Relaxed structures: PdNiSi2

In PdNiSi2, every Si atom was replaced by Ge or Sn. Each began in the structure of PdNiSi2, and the atoms and the lattice relaxed within its symmetry.

PdNiGe2 (Pmc21), held on the lattice of PdNiSi2, relaxed in PBE:
{"group": "Pmc2_1", "cell": {"a": 3.399, "b": 5.929, "c": 5.41}, "sites": [["Ge", "2a", 0, 0.3105, 0.1775], ["Ge", "2b", 0.5, 0.1465, 0.8165], ["Ni", "2a", 0, 0.0611, 0.511], ["Pd", "2b", 0.5, 0.432, 0.495]]}
